Relaxed structures: WGeSi

In WGeSi, one Si atom in 12 was replaced by Al or Ga. All runs used one cell of 36 atoms, in which the atoms and the lattice relaxed.

WGeSi (C2/m), relaxed in PBEsol (GPAW):
{"group": "C2/m", "cell": {"a": 8.638, "b": 3.258, "c": 6.52, "beta": 112.13}, "sites": [["Ge", "4i", 0.1652, 0.5, 0.3291], ["Si", "4i", 0.1632, 0.5, 0.8354], ["W", "2a", 0, 0, 0], ["W", "2c", 0, 0, 0.5]]}

Al substituting for Si in WGeSi (C2/m), 1 in 12, relaxed in PBEsol (GPAW):
36
Lattice="1.8511 4.89 6.0527 1.8511 -4.89 6.0527 8.6631 0 0.0484" pbc="T T T"
Si 2.505 0 0.996
Ge 4.941 0 2.032
W 3.08 -1.659 2.998
W 3.08 1.659 2.998
W 7.437 0 3.065
Ge 9.891 -3.265 4.104
Ge 5.567 -1.627 4.094
Ge 1.273 0 4.076
Ge 5.567 1.627 4.094
Ge 9.891 3.265 4.104
Si 3.665 -3.243 5.069
Si 8.01 -1.631 5.093
Al 3.7 0 5.08
Si 8.01 1.631 5.093
Si 3.665 3.243 5.069
W 6.187 -3.268 6.078
W 10.475 -1.659 6.114
W 6.214 0 6.088
W 10.475 1.659 6.114
W 6.187 3.268 6.078
Si 8.691 -3.264 7.081
Si 4.368 -1.63 7.062
Si 8.691 0 7.085
Si 4.368 1.63 7.062
Si 8.691 3.264 7.081
Ge 2.467 -3.265 8.048
Ge 2.473 0 8.022
Ge 2.467 3.265 8.048
Ge 6.806 -1.632 8.071
Ge 6.806 1.632 8.071
W 9.27 -1.629 9.12
W 4.942 0 9.103
W 9.27 1.629 9.12
Ge 7.41 0 10.141
Si 9.852 0 11.146
W 3.703 0 12.1

Al substituting for Si in WGeSi (C2/m), 1 in 12, relaxed in r2SCAN (VASP):
36
Lattice="1.8372 4.9 6.0591 1.8372 -4.9 6.0591 8.6467 0 0.0336" pbc="T T T"
Si 2.503 0 0.993
Ge 4.925 0 2.024
W 3.068 -1.662 2.998
W 3.068 1.662 2.998
W 7.418 0 3.057
Ge 9.868 -3.273 4.096
Ge 5.55 -1.629 4.097
Ge 1.266 0 4.084
Ge 5.55 1.629 4.097
Ge 9.868 3.273 4.096
Si 3.645 -3.248 5.071
Si 7.982 -1.634 5.087
Al 3.682 0 5.082
Si 7.982 1.634 5.087
Si 3.645 3.248 5.071
W 6.165 -3.275 6.077
W 10.445 -1.661 6.105
W 6.192 0 6.088
W 10.445 1.661 6.105
W 6.165 3.275 6.077
Si 8.668 -3.269 7.077
Si 4.353 -1.633 7.065
Si 8.666 0 7.082
Si 4.353 1.633 7.065
Si 8.668 3.269 7.077
Ge 2.452 0 8.025
Ge 2.446 -3.272 8.052
Ge 6.776 -1.636 8.069
Ge 6.776 1.636 8.069
Ge 2.446 3.272 8.052
W 9.237 -1.632 9.118
W 4.917 0 9.109
W 9.237 1.632 9.118
Ge 7.382 0 10.148
Si 9.81 0 11.147
W 3.675 0 12.113

Ga substituting for Si in WGeSi (C2/m), 1 in 12, relaxed in PBEsol (GPAW):
36
Lattice="1.8523 4.8914 6.0533 1.8523 -4.8914 6.0533 8.6665 0 0.0491" pbc="T T T"
Si 2.507 0 0.999
Ge 4.94 0 2.033
W 3.082 -1.659 3
W 3.082 1.659 3
W 7.434 0 3.064
Ge 9.896 -3.267 4.105
Ge 5.575 -1.634 4.09
Ge 1.261 0 4.073
Ge 5.575 1.634 4.09
Ge 9.896 3.267 4.105
Si 3.666 -3.245 5.069
Si 8.014 -1.632 5.096
Ga 3.704 0 5.083
Si 8.014 1.632 5.096
Si 3.666 3.245 5.069
W 6.187 -3.268 6.078
W 10.479 -1.661 6.115
W 6.226 0 6.091
W 10.479 1.661 6.115
W 6.187 3.268 6.078
Si 8.694 -3.265 7.082
Si 4.37 -1.639 7.071
Si 8.696 0 7.085
Si 4.37 1.639 7.071
Si 8.694 3.265 7.082
Ge 2.467 -3.265 8.048
Ge 2.473 0 8.022
Ge 2.467 3.265 8.048
Ge 6.81 -1.631 8.071
Ge 6.81 1.631 8.071
W 9.277 -1.628 9.121
W 4.945 0 9.1
W 9.277 1.628 9.121
Ge 7.414 0 10.142
Si 9.857 0 11.147
W 3.705 0 12.102

Ga substituting for Si in WGeSi (C2/m), 1 in 12, relaxed in r2SCAN (VASP):
36
Lattice="1.8375 4.9018 6.0592 1.8375 -4.9018 6.0592 8.6489 0 0.0334" pbc="T T T"
Si 2.505 0 0.996
Ge 4.924 0 2.023
W 3.071 -1.662 3
W 3.071 1.662 3
W 7.414 0 3.056
Ge 9.872 -3.273 4.096
Ge 5.558 -1.636 4.091
Ge 1.255 0 4.08
Ge 5.558 1.636 4.091
Ge 9.872 3.273 4.096
Si 3.645 -3.253 5.07
Si 7.984 -1.635 5.089
Ga 3.684 0 5.086
Si 7.984 1.635 5.089
Si 3.645 3.253 5.07
W 6.164 -3.275 6.076
W 10.448 -1.663 6.105
W 6.201 0 6.089
W 10.448 1.663 6.105
W 6.164 3.275 6.076
Si 8.669 -3.271 7.077
Si 4.353 -1.641 7.072
Si 8.669 0 7.08
Si 4.353 1.641 7.072
Si 8.669 3.271 7.077
Ge 2.45 0 8.027
Ge 2.445 -3.272 8.052
Ge 6.778 -1.635 8.068
Ge 6.778 1.635 8.068
Ge 2.445 3.272 8.052
W 9.241 -1.632 9.118
W 4.918 0 9.104
W 9.241 1.632 9.118
Ge 7.384 0 10.148
Si 9.813 0 11.146
W 3.676 0 12.114
